Tetragonal BaNi2Ga2 from first principles

This crystal was modelled from BaAu2Ga2 (I4/mmm) by replacing Au by Ni.

Method
Our DFT code relaxed the cell in r2SCAN, with our DFT code's soft PAW datasets, plane waves to 500 eV, Gaussian smearing of 0.1 eV. A copy was also relaxed with PBEsol (our DFT code).

Computing times, on virtual CPUs of a shared Intel Xeon server
Method | k-points | One run
r2SCAN (our DFT code) | 9×9×9 | 53 s on 1 CPU
PBEsol (our DFT code) | 9×9×9 | 47 s on 1 CPU
revTPSS (VASP) | 9×9×9 | not given
HSE06 (our DFT code) | 7×7×7 | 48 s on 4 CPUs
HSEsol (our DFT code) | 7×7×7 | 60 s on 4 CPUs
One run is the wall time to compute the 5-atom cell from scratch, at fixed geometry with those k-points, plus any analysis of its bands, orbitals and charges, which differs between methods.

The properties listed below are for a state with no moment on Ni. The plasma energy is the unscreened one, from the bands' slopes on the Fermi surface, which was sampled on a fine grid of its own, and not on the k-mesh. It is not the plasmon's energy, which is shifted by transitions between bands. Among metals that have been measured, Drude fits to optical data mostly come within 10% of such values for simple and noble metals. They are up to about 40% lower for transition metals and their compounds, and lower still for strongly correlated ones. The mean over directions is a root mean square, and can be far from the value in any one direction: here the values in the basal plane and along c differ by a factor of up to 1.8. The resistivity is only the part that phonons cause in a perfect, ordered crystal, by the Boltzmann equation with harmonic phonons and no thermal expansion. In tests, half of 74 compounds measured 1.1 to 2 times r2SCAN's value, or 1.2 to 2.1 times PBEsol's, in part from their defects. A quarter measured more, carbides often several times as much, and a few about a third less than was computed. The mean over directions is the inverse of the mean conductivity, and is near a polycrystal's value.

Properties
Method | Formation energy (eV/atom) | Volume per atom (Å³) | Resistivity from phonons at 300 K (mean over directions), in μΩ cm | Drude plasma energy (mean over directions), in eV
r2SCAN | −0.232 | 19.43 | n/a | 4.96
PBEsol | −0.265 | 18.36 | 24.5 | 5.14

It has no band gap in r2SCAN. It has none in HSE06 or HSEsol either. VdW-DF2 in the program VASP disagrees on the volume per atom, giving 22.00 Å³.

Stability
At 0 K, r2SCAN finds an imaginary vibration in a supercell of 135 atoms, which may only come from too few k-points, though PBEsol finds no imaginary vibration in a supercell of 135 atoms.

Structure
The crystal is tetragonal (I4/mmm). Its primitive cell in POSCAR format:
BaNi2Ga2
1.0
-4.1755 0 0
0 4.1755 0
2.0877 -2.0877 -5.572
Ga Ba Ni
2 1 2
Direct
0.75 0.25 0.5
0.25 0.75 0.5
0 0 0
0.6372 0.6372 0.2744
0.3628 0.3628 0.7256